Relaxed structures: Fe2PtNi9

In Fe2PtNi9, every Ni atom was replaced by Mn or Pd. Each began in the structure of Fe2PtNi9, and the atoms and the lattice relaxed within its symmetry.

Fe2PtPd9 (P4/mmm), held on the lattice of Fe2PtNi9, spin-polarized, relaxed in PBE (GPAW):
{"group": "P4/mmm", "cell": {"a": 3.586, "c": 10.732}, "sites": [["Fe", "2g", 0, 0, 0.1652], ["Pd", "1d", 0.5, 0.5, 0.5], ["Pd", "2f", 0, 0.5, 0], ["Pd", "2h", 0.5, 0.5, 0.163], ["Pd", "4i", 0, 0.5, 0.3256], ["Pt", "1b", 0, 0, 0.5]]}
